Tetragonal WNbMo2 from first principles

WNbMo2 was derived from TaNbMo2 (P4/mmm; itself made from Nb by substitution) by replacing Ta by W.

How was it computed?
The geometry is from PBE (VASP, 450 eV cutoff) under symmetry constraints. Values from the machine-learned potential PET-MAD-S 1.6 follow a separate relaxation.

Computing times, on virtual CPUs of a shared server
Method | k-points | One run
PBE (VASP) | 12×12×6 | 95 s on 1 CPU
rSCAN (VASP) | 12×12×6 | 2.1 min on 2 CPUs
PET-MAD-S 1.6 | n/a | under 1 s on 1 CPU
One run is the wall time to compute the 4-atom cell from scratch, at fixed geometry with those k-points, plus any analysis of its bands, orbitals and charges, which differs between methods.

The plasma energy is the unscreened one, from the bands' slopes on the Fermi surface, which was sampled on a fine grid of its own, and not on the k-mesh. It is not the plasmon's energy, which is shifted by transitions between bands. Among metals that have been measured, Drude fits to optical data mostly come within 10% of such values for simple and noble metals. They are up to about 40% lower for transition metals and their compounds, and lower still for strongly correlated ones. The mean over directions is a root mean square. Spin-orbit coupling can matter with W: in tests on metals with 5d elements, it lowered the plasma energy by 5% typically and 17% at most. The product ρλ of resistivity and mean free path follows from the Fermi surface alone, which was sampled on a fine grid of its own, and not on the k-mesh. It assumes one mean free path λ for all electrons, and gives neither ρ nor λ by itself. The smaller it is, the less resistivity a thin film's or wire's surfaces add. As a guide to real films it is rough: among metals that have been measured, fits to resistivity against thickness match it for some, and are larger for most, at times tenfold. The mean over directions is a harmonic one. Spin-orbit coupling can matter with W: in tests on W and Pt, it raised ρλ by 10 to 25%.

Where are the atoms?
The crystal is tetragonal (P4/mmm). Its primitive cell in fractional coordinates:
a, b, c = 3.197, 3.197, 6.412 Å; α, β, γ = 90°, 90°, 90°
Nb 0.5 0.5 0.5
Mo 0 0 0.7544
Mo 0 0 0.2456
W 0.5 0.5 0

What is known of its stability?
At 0 K, PBE finds no imaginary vibration at the zone centre.

What does the calculation predict?
Method | Formation energy (eV/atom) | Volume per atom (Å³) | Drude plasma energy (mean over directions), in eV | Resistivity times mean free path, ρλ (mean over directions), in 10⁻¹⁶ Ω m²
PBE | −0.091 | 16.39 | 7.55 | 7.61
PET-MAD-S 1.6 | −0.068 | 16.30 | n/a | n/a

It has no band gap in PBE.